Sr2Mg2BiSb (P4/nmm)

Sr2Mg2BiSb was derived from CaMgSb (I4/mmm) by replacing Ca by Sr, then making a 2 + 2 superlattice of Sb and Bi (001) planes (on the ordered crystal's own axes).

VASP relaxed the cell in r2SCAN, with PBE PAW potentials (Mg, Sr_sv, Sb, Bi_d), a 450 eV cutoff, Gaussian smearing of 0.02 eV. A copy was also relaxed with PBEsol (VASP), the machine-learned potential PET-OMat-S and SOGGA (VASP).

Computing times, on virtual CPUs of a shared Intel Xeon server
Method | k-points | One run
r2SCAN (VASP) | 6×6×2 | 3.5 min on 2 CPUs
PBEsol (VASP) | 6×6×2 | 4.6 min on 1 CPU
SOGGA (VASP) | 6×6×2 | 3.2 min on 1 CPU
HSE06 (VASP) | 4×4×1 | 5.7 min on 8 CPUs
PET-OMat-S | n/a | under 1 s on 1 CPU
One run is the wall time to compute the 12-atom cell from scratch, at fixed geometry with those k-points, plus any analysis of its bands, orbitals and charges, which differs between methods. Semilocal runs correct the energies, forces and stresses of HSE06 (VASP) for a coarse k-mesh, and a single run's time leaves them out.

SOGGA is a GGA for solids, which keeps the gradient expansion to second order.

The crystal is tetragonal (P4/nmm). Its primitive cell in JSON:
{"lattice_angstrom": [[4.65, 0.0, 0.0], [0.0, 4.65, 0.0], [0.0, 0.0, 16.927]], "species": ["Mg", "Mg", "Mg", "Mg", "Sr", "Sr", "Sr", "Sr", "Bi", "Bi", "Sb", "Sb"], "fractional": [[0.5, 0.0, 0.9969], [0.0, 0.5, 0.5031], [0.0, 0.5, 0.9969], [0.5, 0.0, 0.5031], [0.5, 0.5, 0.3347], [0.0, 0.0, 0.8315], [0.0, 0.0, 0.1653], [0.5, 0.5, 0.6685], [0.5, 0.5, 0.1251], [0.0, 0.0, 0.3749], [0.0, 0.0, 0.6269], [0.5, 0.5, 0.8731]]}

Method | Formation energy (eV/atom) | Volume per atom (Å³) | Bulk modulus (GPa)
r2SCAN | −0.803 | 30.50 | n/a
PBEsol | −0.706 | 29.62 | n/a
PET-OMat-S | −0.652 | 30.85 | 36
SOGGA | −0.688 | 29.40 | n/a

It has no band gap in r2SCAN. It has none in HSE06 either.

At 0 K, PET-OMat-S finds no imaginary vibration in a supercell of 48 atoms.